Orthorhombic Ca2YTaF12 from first principles

Ca2YTaF12 was built from Sr2YTaF12 (C222; itself made from BaZrF6 by substitution) by replacing Sr by Ca.

Structure relaxed by PBEsol in the program ABINIT. Also run on that structure: the hybrid PBE0@PBE (GPAW). Relaxed separately: the machine-learned potential PET-MAD-S 1.6.

Computing times, on virtual CPUs of a shared server
Method | k-points | One run
PBEsol (ABINIT) | 4×4×5 | 2.4 min on 16 CPUs
PBE0@PBE (GPAW) | 3×3×3 | not given
PET-MAD-S 1.6 | n/a | under 1 s on 1 CPU
One run is the wall time to compute the 16-atom cell from scratch, at fixed geometry with those k-points, plus any analysis of its bands, orbitals and charges, which differs between methods.

A machine-learned potential finds that this structure, once disturbed, distorts and gains at least 19 meV per atom.

The crystal is orthorhombic (C222). Its primitive cell in POSCAR format:
Ca2YTaF12
1.0
3.7505 -5.3244 0
3.7505 5.3244 0
0 0 5.1942
F Ca Y Ta
12 2 1 1
Direct
0.9621 0.1906 0.2691
0.0379 0.8094 0.2691
0.1906 0.9621 0.7309
0.8094 0.0379 0.7309
0.3131 0.14 0.1524
0.6869 0.86 0.1524
0.14 0.3131 0.8476
0.86 0.6869 0.8476
0.7051 0.4119 0.274
0.2949 0.5881 0.274
0.4119 0.7051 0.726
0.5881 0.2949 0.726
0 0.5 0.5267
0.5 0 0.4733
0.5 0.5 0
0 0 0

At 0 K, PET-MAD-S 1.6 finds it unstable, with imaginary vibration at the zone centre (down to 42i cm⁻¹).

Property | Method and value
Band gap (eV) | PBEsol gives 4.55, PBE0@PBE gives 7.89
Formation energy (eV/atom) | PBEsol gives −3.713, PET-MAD-S 1.6 gives −4.022
Volume per atom (Å³) | PBEsol gives 12.97, PET-MAD-S 1.6 gives 13.02

In PBEsol the gap is direct; the valence edge is mainly F p; the conduction edge is mainly Ta d.